AgScSO5 (C2/c)

AgScSO5 was built from AgInSO5 (C2/c) by replacing In by Sc.

Our DFT code relaxed the cell in r2SCAN, with our DFT code's soft PAW datasets, plane waves to 500 eV, Gaussian smearing of 0.02 eV. That geometry also served for the hybrid HSE06 (VASP). A copy was also relaxed with PBEsol (our DFT code).

Computing times, on virtual CPUs of a shared AMD EPYC server
Method | k-points | One run
r2SCAN (our DFT code) | 5×5×4 | 71 s on 1 CPU
PBEsol (our DFT code) | 5×5×4 | 43 s on 1 CPU
r2SCAN+D3(BJ)-ATM (our DFT code) | 5×5×4 | 50 s on 1 CPU
r2SCAN-L (VASP) | 5×5×4 | not given
HSE06 (VASP) | 3×3×2 | not given
DD-RSH-CAM (our DFT code) | 3×3×2 | 82 s on 1 CPU
One run is the wall time to compute the 16-atom cell from scratch, at fixed geometry with those k-points, plus any analysis of its bands, orbitals and charges, which differs between methods. One run of DD-RSH-CAM (our DFT code) leaves out the run for its permittivity.

The formation energy's elemental references include the S8 molecule.

The crystal is monoclinic (C2/c). Its primitive cell in extended XYZ format, in Å:
16
Lattice="3.5934 -4.3673 -0.0694 3.5934 4.3673 -0.0694 -3.2369 0 6.7171" pbc="T T T"
O 1.166 -3.722 4.968
O 2.784 3.722 1.61
O 3.703 -2.347 0.818
O 0.247 2.347 5.761
O 1.865 -2.347 2.402
O 2.085 2.347 4.176
O 3.554 -0.617 2.519
O 0.396 0.617 4.06
O 2.014 -0.617 0.701
O 1.936 0.617 5.877
S 1.166 1.503 4.968
S 2.784 -1.503 1.61
Ag 1.166 -1.566 4.968
Ag 2.784 1.566 1.61
Sc -1.618 0 3.359
Sc 0 0 0

At 0 K, r2SCAN finds it unstable, with imaginary vibration at the zone centre (down to 32i cm⁻¹).

Property | Method and value
Band gap (eV) | r2SCAN gives 3.16, HSE06 gives 4.34, PBEsol gives 2.73
Formation energy (eV/atom) | r2SCAN gives −1.968, PBEsol gives −1.843
Volume per atom (Å³) | r2SCAN gives 13.05, PBEsol gives 13.06
Mean static permittivity | r2SCAN gives 16.1

In r2SCAN the gap is direct; the valence edge is mainly Ag d and O p. The hybrid DD-RSH-CAM in our DFT code disagrees on the band gap, giving 6.16 eV.